Relaxed structures: SrHfV2O8

In SrHfV2O8, every Hf atom was replaced by Ti or Zr. Each began in the structure of SrHfV2O8, and the atoms and the lattice relaxed within its symmetry.

SrHfV2O8 (P-3m1), relaxed in PBEsol:
{"group": "P-3m1", "cell": {"a": 5.592, "c": 6.831}, "sites": [["Hf", "1b", 0, 0, 0.5], ["O", "2d", "1/3", "2/3", 0.9898], ["O", "6i", 0.163, 0.326, 0.3069], ["Sr", "1a", 0, 0, 0], ["V", "2d", "1/3", "2/3", 0.2289]]}

SrHfV2O8 (P-3m1), relaxed in r2SCAN+D3(BJ):
{"group": "P-3m1", "cell": {"a": 5.583, "c": 6.844}, "sites": [["Hf", "1b", 0, 0, 0.5], ["O", "2d", "1/3", "2/3", 0.9902], ["O", "6i", 0.1633, 0.3266, 0.3073], ["Sr", "1a", 0, 0, 0], ["V", "2d", "1/3", "2/3", 0.2287]]}

SrHfV2O8 (P-3m1), relaxed in r2SCAN0:
{"group": "P-3m1", "cell": {"a": 5.567, "c": 6.861}, "sites": [["Hf", "1b", 0, 0, 0.5], ["O", "2d", "1/3", "2/3", 0.9969], ["O", "6i", 0.1638, 0.3277, 0.3081], ["Sr", "1a", 0, 0, 0], ["V", "2d", "1/3", "2/3", 0.2314]]}

SrTiV2O8 (P-3m1), relaxed in r2SCAN+D3(BJ):
{"group": "P-3m1", "cell": {"a": 5.478, "c": 6.655}, "sites": [["O", "2d", "1/3", "2/3", 0.9952], ["O", "6i", 0.1599, 0.3199, 0.3199], ["Sr", "1a", 0, 0, 0], ["Ti", "1b", 0, 0, 0.5], ["V", "2d", "1/3", "2/3", 0.2411]]}

SrTiV2O8 (P-3m1), relaxed in r2SCAN0:
{"group": "P-3m1", "cell": {"a": 5.454, "c": 6.672}, "sites": [["O", "2d", "1/3", "2/3", 0.0032], ["O", "6i", 0.1602, 0.3203, 0.3214], ["Sr", "1a", 0, 0, 0], ["Ti", "1b", 0, 0, 0.5], ["V", "2d", "1/3", "2/3", 0.2449]]}

SrZrV2O8 (P-3m1), relaxed in PBEsol:
{"group": "P-3m1", "cell": {"a": 5.601, "c": 6.848}, "sites": [["O", "2d", "1/3", "2/3", 0.9886], ["O", "6i", 0.1633, 0.3266, 0.3052], ["Sr", "1a", 0, 0, 0], ["V", "2d", "1/3", "2/3", 0.2271], ["Zr", "1b", 0, 0, 0.5]]}

SrZrV2O8 (P-3m1), relaxed in r2SCAN:
{"group": "P-3m1", "cell": {"a": 5.61, "c": 6.902}, "sites": [["O", "2d", "1/3", "2/3", 0.992], ["O", "6i", 0.1637, 0.3274, 0.3062], ["Sr", "1a", 0, 0, 0], ["V", "2d", "1/3", "2/3", 0.2285], ["Zr", "1b", 0, 0, 0.5]]}

SrZrV2O8 (P-3m1), relaxed in r2SCAN+D3(BJ):
{"group": "P-3m1", "cell": {"a": 5.594, "c": 6.865}, "sites": [["O", "2d", "1/3", "2/3", 0.9888], ["O", "6i", 0.1637, 0.3273, 0.3052], ["Sr", "1a", 0, 0, 0], ["V", "2d", "1/3", "2/3", 0.2266], ["Zr", "1b", 0, 0, 0.5]]}

SrZrV2O8 (P-3m1), relaxed in r2SCAN0:
{"group": "P-3m1", "cell": {"a": 5.575, "c": 6.879}, "sites": [["O", "2d", "1/3", "2/3", 0.9959], ["O", "6i", 0.1641, 0.3282, 0.3066], ["Sr", "1a", 0, 0, 0], ["V", "2d", "1/3", "2/3", 0.2298], ["Zr", "1b", 0, 0, 0.5]]}

SrTiV2O8 (P-3m1), held on the lattice of SrHfV2O8, relaxed in HSE06:
{"group": "P-3m1", "cell": {"a": 5.6, "c": 6.906}, "sites": [["O", "2d", "1/3", "2/3", 0.0253], ["O", "6i", 0.1608, 0.3216, 0.3282], ["Sr", "1a", 0, 0, 0], ["Ti", "1b", 0, 0, 0.5], ["V", "2d", "1/3", "2/3", 0.2591]]}

SrTiV2O8 (P-3m1), held on the lattice of SrHfV2O8, relaxed in PBEsol:
{"group": "P-3m1", "cell": {"a": 5.592, "c": 6.831}, "sites": [["O", "2d", "1/3", "2/3", 0.0138], ["O", "6i", 0.1601, 0.3203, 0.3251], ["Sr", "1a", 0, 0, 0], ["Ti", "1b", 0, 0, 0.5], ["V", "2d", "1/3", "2/3", 0.2532]]}

SrTiV2O8 (P-3m1), held on the lattice of SrHfV2O8, relaxed in r2SCAN:
{"group": "P-3m1", "cell": {"a": 5.598, "c": 6.88}, "sites": [["O", "2d", "1/3", "2/3", 0.0171], ["O", "6i", 0.1604, 0.3208, 0.326], ["Sr", "1a", 0, 0, 0], ["Ti", "1b", 0, 0, 0.5], ["V", "2d", "1/3", "2/3", 0.2546]]}

SrTiV2O8 (P-3m1), held on the lattice of SrHfV2O8, relaxed in r2SCAN+D3(BJ):
{"group": "P-3m1", "cell": {"a": 5.583, "c": 6.844}, "sites": [["O", "2d", "1/3", "2/3", 0.014], ["O", "6i", 0.1603, 0.3207, 0.3251], ["Sr", "1a", 0, 0, 0], ["Ti", "1b", 0, 0, 0.5], ["V", "2d", "1/3", "2/3", 0.2528]]}

SrTiV2O8 (P-3m1), held on the lattice of SrHfV2O8, relaxed in r2SCAN0:
{"group": "P-3m1", "cell": {"a": 5.567, "c": 6.861}, "sites": [["O", "2d", "1/3", "2/3", 0.0225], ["O", "6i", 0.1607, 0.3214, 0.3272], ["Sr", "1a", 0, 0, 0], ["Ti", "1b", 0, 0, 0.5], ["V", "2d", "1/3", "2/3", 0.2572]]}
